Relaxed structures: TiPd2

In TiPd2, one Pd atom in 18 was replaced by Ga or Ge. All runs used one cell of 27 atoms, in which the atoms and the lattice relaxed.

Ga substituting for Pd in TiPd2 (I4/mmm), 1 in 18, relaxed in r2SCAN:
{"group": "I4mm", "cell": {"a": 9.804, "c": 8.545}, "sites": [["Ga", "2a", 0, 0, 0.9958], ["Pd", "2a", 0, 0, 0.3098], ["Pd", "8c", 0.1567, 0.1567, 0.8269], ["Pd", "8c", 0.1684, 0.1684, 0.5044], ["Pd", "8d", 0, 0.3295, 0.0124], ["Pd", "8d", 0, 0.3372, 0.3286], ["Ti", "2a", 0, 0, 0.6469], ["Ti", "8c", 0.1716, 0.1716, 0.1731], ["Ti", "8d", 0, 0.3344, 0.6664]]}

Ga substituting for Pd in TiPd2 (I4/mmm), 1 in 18, relaxed in PBEsol:
{"group": "I4mm", "cell": {"a": 9.749, "c": 8.468}, "sites": [["Ga", "2a", 0, 0, 0.9971], ["Pd", "2a", 0, 0, 0.3117], ["Pd", "8c", 0.1564, 0.1564, 0.8271], ["Pd", "8c", 0.1691, 0.1691, 0.5038], ["Pd", "8d", 0, 0.3299, 0.0118], ["Pd", "8d", 0, 0.3371, 0.3288], ["Ti", "2a", 0, 0, 0.6456], ["Ti", "8c", 0.1718, 0.1718, 0.1733], ["Ti", "8d", 0, 0.3344, 0.6665]]}

Ga substituting for Pd in TiPd2 (I4/mmm), 1 in 18, relaxed in HISS:
{"group": "I4mm", "cell": {"a": 9.734, "c": 8.577}, "sites": [["Ga", "2a", 0, 0, 0.9942], ["Pd", "2a", 0, 0, 0.3068], ["Pd", "8c", 0.1574, 0.1574, 0.8264], ["Pd", "8c", 0.1675, 0.1675, 0.5056], ["Pd", "8d", 0, 0.3291, 0.0135], ["Pd", "8d", 0, 0.3371, 0.3276], ["Ti", "2a", 0, 0, 0.648], ["Ti", "8c", 0.1718, 0.1718, 0.1734], ["Ti", "8d", 0, 0.3344, 0.6663]]}

Ga substituting for Pd in TiPd2 (I4/mmm), 1 in 18, relaxed in HSE06:
{"group": "I4mm", "cell": {"a": 9.772, "c": 8.565}, "sites": [["Ga", "2a", 0, 0, 0.9947], ["Pd", "2a", 0, 0, 0.308], ["Pd", "8c", 0.1572, 0.1572, 0.8261], ["Pd", "8c", 0.1679, 0.1679, 0.505], ["Pd", "8d", 0, 0.3286, 0.0135], ["Pd", "8d", 0, 0.3376, 0.3281], ["Ti", "2a", 0, 0, 0.6471], ["Ti", "8c", 0.1719, 0.1719, 0.1738], ["Ti", "8d", 0, 0.3344, 0.6662]]}

Ge substituting for Pd in TiPd2 (I4/mmm), 1 in 18, relaxed in r2SCAN:
{"group": "I4mm", "cell": {"a": 9.824, "c": 8.514}, "sites": [["Ge", "2a", 0, 0, 0.9979], ["Pd", "2a", 0, 0, 0.315], ["Pd", "8c", 0.1551, 0.1551, 0.8297], ["Pd", "8c", 0.1698, 0.1698, 0.5061], ["Pd", "8d", 0, 0.332, 0.3263], ["Pd", "8d", 0, 0.3352, 0.0093], ["Ti", "2a", 0, 0, 0.6446], ["Ti", "8c", 0.1719, 0.1719, 0.1719], ["Ti", "8d", 0, 0.3347, 0.6674]]}

Ge substituting for Pd in TiPd2 (I4/mmm), 1 in 18, relaxed in PBEsol:
{"group": "I4mm", "cell": {"a": 9.766, "c": 8.441}, "sites": [["Ge", "2a", 0, 0, 0.9988], ["Pd", "2a", 0, 0, 0.3162], ["Pd", "8c", 0.1545, 0.1545, 0.83], ["Pd", "8c", 0.1704, 0.1704, 0.5055], ["Pd", "8d", 0, 0.3319, 0.3266], ["Pd", "8d", 0, 0.3354, 0.0087], ["Ti", "2a", 0, 0, 0.6433], ["Ti", "8c", 0.172, 0.172, 0.172], ["Ti", "8d", 0, 0.3347, 0.6676]]}

Ge substituting for Pd in TiPd2 (I4/mmm), 1 in 18, relaxed in HISS:
{"group": "I4mm", "cell": {"a": 9.759, "c": 8.526}, "sites": [["Ge", "2a", 0, 0, 0.9958], ["Pd", "2a", 0, 0, 0.3099], ["Pd", "8c", 0.1557, 0.1557, 0.8294], ["Pd", "8c", 0.1684, 0.1684, 0.5067], ["Pd", "8d", 0, 0.3329, 0.3261], ["Pd", "8d", 0, 0.3336, 0.0109], ["Ti", "2a", 0, 0, 0.6458], ["Ti", "8c", 0.1724, 0.1724, 0.1722], ["Ti", "8d", 0, 0.3346, 0.6669]]}

Ge substituting for Pd in TiPd2 (I4/mmm), 1 in 18, relaxed in HSE06:
{"group": "I4mm", "cell": {"a": 9.795, "c": 8.518}, "sites": [["Ge", "2a", 0, 0, 0.9963], ["Pd", "2a", 0, 0, 0.3113], ["Pd", "8c", 0.1554, 0.1554, 0.8291], ["Pd", "8c", 0.1689, 0.1689, 0.5063], ["Pd", "8d", 0, 0.333, 0.3263], ["Pd", "8d", 0, 0.3337, 0.0107], ["Ti", "2a", 0, 0, 0.6449], ["Ti", "8c", 0.1724, 0.1724, 0.1725], ["Ti", "8d", 0, 0.3347, 0.6669]]}
